Relaxed structures: Ti2WSn

Shear strain was applied to Ti2WSn between [010] and [001]. The strain is the decrease of the right angle between them, in hundredths of a radian. Indices refer to the conventional cell of the ordered crystal (Cmcm). Only the atoms relaxed in the strained cells.

Ti2WSn (Cmcm), +0.75% shear strain between [010] and [001], relaxed in r2SCAN (VASP):
{"group": "C2/m", "cell": {"a": 9.487, "b": 6.301, "c": 4.592, "beta": 90.43}, "sites": [["Sn", "4i", 0.1494, 0.5, 0.751], ["Ti", "8j", 0.1088, 0.243, 0.2506], ["W", "4i", 0.1299, 0, 0.7501]]}

Ti2WSn (Cmcm), +0.75% shear strain between [010] and [001], relaxed in PBEsol (VASP):
{"group": "C2/m", "cell": {"a": 9.399, "b": 6.251, "c": 4.554, "beta": 90.43}, "sites": [["Sn", "4i", 0.1492, 0.5, 0.7511], ["Ti", "8j", 0.1084, 0.2426, 0.2506], ["W", "4i", 0.1294, 0, 0.7501]]}

Ti2WSn (Cmcm), +1.5% shear strain between [010] and [001], relaxed in r2SCAN (VASP):
{"group": "C2/m", "cell": {"a": 9.487, "b": 6.301, "c": 4.592, "beta": 90.86}, "sites": [["Sn", "4i", 0.1494, 0.5, 0.752], ["Ti", "8j", 0.1088, 0.243, 0.2512], ["W", "4i", 0.1299, 0, 0.7503]]}

Ti2WSn (Cmcm), +1.5% shear strain between [010] and [001], relaxed in PBEsol (VASP):
{"group": "C2/m", "cell": {"a": 9.399, "b": 6.251, "c": 4.554, "beta": 90.86}, "sites": [["Sn", "4i", 0.1491, 0.5, 0.7521], ["Ti", "8j", 0.1084, 0.2425, 0.2513], ["W", "4i", 0.1294, 0, 0.7502]]}

Ti2WSn (Cmcm), +2.25% shear strain between [010] and [001], relaxed in r2SCAN (VASP):
{"group": "C2/m", "cell": {"a": 9.488, "b": 6.301, "c": 4.592, "beta": 91.29}, "sites": [["Sn", "4i", 0.1493, 0.5, 0.7531], ["Ti", "8j", 0.1089, 0.2429, 0.2518], ["W", "4i", 0.1299, 0, 0.7504]]}

Ti2WSn (Cmcm), +2.25% shear strain between [010] and [001], relaxed in PBEsol (VASP):
{"group": "C2/m", "cell": {"a": 9.399, "b": 6.251, "c": 4.554, "beta": 91.29}, "sites": [["Sn", "4i", 0.149, 0.5, 0.7532], ["Ti", "8j", 0.1085, 0.2425, 0.2519], ["W", "4i", 0.1294, 0, 0.7503]]}
